Monoclinic MgHgZn2Te4 from first principles

This crystal was built from CdHgZn2Te4 (Cm; itself made from ZnTe by substitution) by replacing Cd by Mg.

PBE: plane-wave DFT (VASP), gave the structure
PET-OMat-S: machine-learned potential, relaxed for itself

Computing times, on virtual CPUs of a shared server
Method | k-points | One run
PBE (VASP) | 8×5×8 | 5.2 min on 2 CPUs
PET-OMat-S | n/a | under 1 s on 1 CPU
One run is the wall time to compute the 8-atom cell from scratch, at fixed geometry with those k-points, plus any analysis of its bands, orbitals and charges, which differs between methods.

Spin-orbit coupling is left out of the properties listed below, though the crystal holds Hg and Te.

The crystal is monoclinic (Cm). Its primitive cell in extended XYZ format, in Å:
8
Lattice="-4.495 0 0 0 7.8263 0.0095 2.2475 -3.9643 -7.393" pbc="T T T"
Zn -2.248 -1.313 -3.66
Zn 0 5.192 -0.043
Mg 0 -2.631 -7.318
Te -2.248 1.18 -2.722
Te -2.248 -1.254 -6.367
Te 0 5.277 -2.756
Te 0 2.475 -6.608
Hg 0 2.584 -3.761

Mg has 4 Te at 2.80 to 2.81 Å; Zn has 4 Te at 2.66 to 2.72 Å; Hg has 4 Te at 2.85 to 2.87 Å.

At 0 K, PET-OMat-S finds no imaginary vibration in a supercell of 16 atoms.

Property | PBE | PET-OMat-S
Band gap (eV) | 0.57 | n/a
Formation energy (eV/atom) | −0.471 | −0.481
Volume per atom (Å³) | 32.49 | 32.53
Bulk modulus (GPa) | n/a | 37
Harmonic-mean electron mass (m_e) | 0.060 | n/a
Harmonic-mean hole mass (m_e) | 0.18 | n/a

In PBE the gap is direct; the valence edge is mainly Te p; the conduction edge is mainly Te s, Hg s and Zn s.